Computed properties of TlAg3Al2F10 (Pmm2)

TlAg3Al2F10 was built from In2AlF5 (I4mm) by replacing In by Tl, then replacing 75% of the Tl by Ag in an ordered pattern.

Method
Quantum ESPRESSO relaxed the cell in rev-vdW-DF2, with GBRV 1.5 ultrasoft PBE pseudopotentials, cutoffs of 50 Ry for the orbitals and 400 Ry for the density, and Gaussian smearing of 0.02 eV. That geometry also served for the hybrid HSE06 (VASP) and the hybrid DD-r2SCANH (VASP).

Computing times, on virtual CPUs of a shared AMD EPYC server
Method | k-points | One run
rev-vdW-DF2 (Quantum ESPRESSO) | 4×4×4 | 3.6 min on 8 CPUs
HSE06 (VASP) | 3×3×2 | not given
DD-r2SCANH (VASP) | 3×3×2 | not given
One run is the wall time to compute the 16-atom cell from scratch, at fixed geometry with those k-points, plus any analysis of its bands, orbitals and charges, which differs between methods. One run of DD-r2SCANH (VASP) leaves out the run for its permittivity.

The cell's proportions changed by 37% as it relaxed. A machine-learned potential finds that this structure, once disturbed, distorts and gains at least 47 meV per atom. Spin-orbit coupling is left out of the properties listed below, though the crystal holds Tl. DD-r2SCANH is a dielectric-dependent global hybrid on r2SCAN, whose share of exact exchange is 1/ε∞. By the cell's electronic permittivity in PBEsol, 1/ε∞ is 34.1%.

Properties
Band gap (eV): rev-vdW-DF2 gives 2.13, HSE06 gives 4.00, DD-r2SCANH gives 5.78
Formation energy (eV/atom): rev-vdW-DF2 gives −2.310
Volume per atom (Å³): rev-vdW-DF2 gives 15.77

In rev-vdW-DF2 the gap is direct in this ordered cell; the valence edge is mainly Ag d and F p; the conduction edge is mainly Ag s and Tl p.

Structure
data_TlAg3Al2F10
_symmetry_space_group_name_H-M 'Pmm2'
_symmetry_Int_Tables_number 25
_cell_length_a 6.356
_cell_length_b 6.492
_cell_length_c 6.114
_cell_angle_alpha 90
_cell_angle_beta 90
_cell_angle_gamma 90
loop_
_atom_site_label
_atom_site_fract_x
_atom_site_fract_y
_atom_site_fract_z
F1 0 0 0.4844
F2 0.5 0.5 0.0419
F3 0.1932 0.1906 0.8387
F4 0.3048 0.3109 0.3905
Al1 0 0 0.763
Al2 0.5 0.5 0.3221
Ag1 0.5 0 0.9307
Ag2 0 0.5 0.5697
Tl1 0 0.5 0.0695
Ag3 0.5 0 0.4319

Al has 5 F at 1.70 to 1.80 Å.